Relaxed structures: TiZrCN

One point defect at a time was put into TiZrCN: Ti vacancy; Ti-on-Zr antisite. The perfect cell has 28 atoms. Its lattice was held, and the atoms relaxed.

A neutral Ti-on-Zr antisite in TiZrCN (R3m), 28-atom cell, relaxed in r2SCAN (VASP):
{"group": "R3", "cell": {"a": 8.387, "c": 15.493}, "sites": [["C", "3a", 0, 0, 0.7552], ["C", "9b", 0.0475, 0.2383, 0.422], ["C", "9b", 0.1484, 0.7131, 0.7537], ["N", "3a", 0, 0, 0.2454], ["N", "9b", 0.0459, 0.2306, 0.914], ["N", "9b", 0.1422, 0.714, 0.2455], ["Ti", "3a", 0, 0, 0.0043], ["Ti", "3a", 0, 0, 0.4981], ["Ti", "9b", 0.0495, 0.2361, 0.1641], ["Ti", "9b", 0.1459, 0.7138, 0.4998], ["Zr", "9b", 0.0492, 0.2409, 0.6668], ["Zr", "9b", 0.1421, 0.7163, 0.9999]]}

A neutral Ti-on-Zr antisite in TiZrCN (R3m), 28-atom cell, relaxed in PBEsol (Quantum ESPRESSO):
{"group": "R3", "cell": {"a": 8.316, "c": 15.354}, "sites": [["C", "3a", 0, 0, 0.7553], ["C", "9b", 0.0477, 0.2384, 0.4222], ["C", "9b", 0.1484, 0.713, 0.7538], ["N", "3a", 0, 0, 0.2451], ["N", "9b", 0.0458, 0.2303, 0.9137], ["N", "9b", 0.1422, 0.7141, 0.2451], ["Ti", "3a", 0, 0, 0.0037], ["Ti", "3a", 0, 0, 0.4986], ["Ti", "9b", 0.0489, 0.2363, 0.1647], ["Ti", "9b", 0.1451, 0.7134, 0.5], ["Zr", "9b", 0.0491, 0.2408, 0.6665], ["Zr", "9b", 0.1422, 0.7162, 0.9997]]}
